Trigonal Pb2BO3Br from first principles

The starting structure is a calculated one from the Open Quantum Materials Database.

How was it computed?
The geometry is from r2SCAN (VASP, 520 eV cutoff) under symmetry constraints. Values from the hybrid HSE06 (VASP) and PBEsol (VASP) follow a separate relaxation.

Computing times, on virtual CPUs of a shared Intel Xeon server
Method | k-points | One run
r2SCAN (VASP) | 6×6×4 | 2.3 min on 1 CPU
PBEsol (VASP) | 6×6×4 | 45 s on 1 CPU
LAK (VASP) | 6×6×4 | 2.7 min on 1 CPU
HSE06 (VASP) | 3×3×2 | 5.2 min on 1 CPU
DD-r2SCANH (VASP) | 4×4×2 | 82 s on 6 CPUs
RPA@r2SCAN (VASP) | n/a | 89 min on 16 CPUs
One run is the wall time to compute the 7-atom cell from scratch, at fixed geometry with those k-points, plus any analysis of its bands, orbitals and charges, which differs between methods. One run of DD-r2SCANH (VASP) leaves out the run for its permittivity. Semilocal runs correct the energies, forces and stresses of HSE06 (VASP) for a coarse k-mesh, and a single run's time leaves them out. The RPA's time for a cell covers about twenty starts of its program, on the primitive cell and several k-meshes, which count as one run.

Spin-orbit coupling is left out of the properties listed below, though the crystal holds Pb. The formation energy's elemental references include the Br2 molecule. The HSE06 k-mesh is coarse, which can put its gap about 0.1 eV off.

Where are the atoms?
data_Pb2BO3Br
_symmetry_space_group_name_H-M 'P321'
_symmetry_Int_Tables_number 150
_cell_length_a 4.996
_cell_length_b 4.996
_cell_length_c 6.767
_cell_angle_alpha 90
_cell_angle_beta 90
_cell_angle_gamma 120
loop_
_atom_site_label
_atom_site_fract_x
_atom_site_fract_y
_atom_site_fract_z
B1 0 0 0
O1 0 0.7237 0
Br1 0 0 0.5
Pb1 0.3333 0.6667 0.2112

What does the calculation predict?
Band gap (eV): r2SCAN gives 3.71, HSE06 gives 4.31, PBEsol gives 3.25
Formation energy (eV/atom): r2SCAN gives −1.839, HSE06 gives −1.719, PBEsol gives −1.693
Volume per atom (Å³): r2SCAN gives 20.90, HSE06 gives 21.19, PBEsol gives 20.28
Mean static permittivity: PBEsol gives 12.8

In r2SCAN the gap is indirect; the valence edge is mainly Br p, O p and Pb s; the conduction edge is mainly Pb p and O p.

What has been measured?
The measured lattice constant a is 4.9601 Å (Luo et al., 2018), while r2SCAN gives 4.996 Å. The measured lattice constant c is 6.733 Å (Luo et al., 2018), while r2SCAN gives 6.767 Å. The measured volume per atom is 20.49 Å³ (Luo et al., 2018), while r2SCAN gives 20.90 Å³.

What is known of its stability?
At 0 K, PBEsol finds no imaginary vibration at the zone centre. The RPA's numerical error is about 5 meV per atom in a crystal with a clear gap and 15 in one without, or at times three times that, so it doesn't resolve smaller differences. In RPA@r2SCAN (VASP), at the r2SCAN geometry, this crystal's formation energy from the elements is −1.793 eV/atom.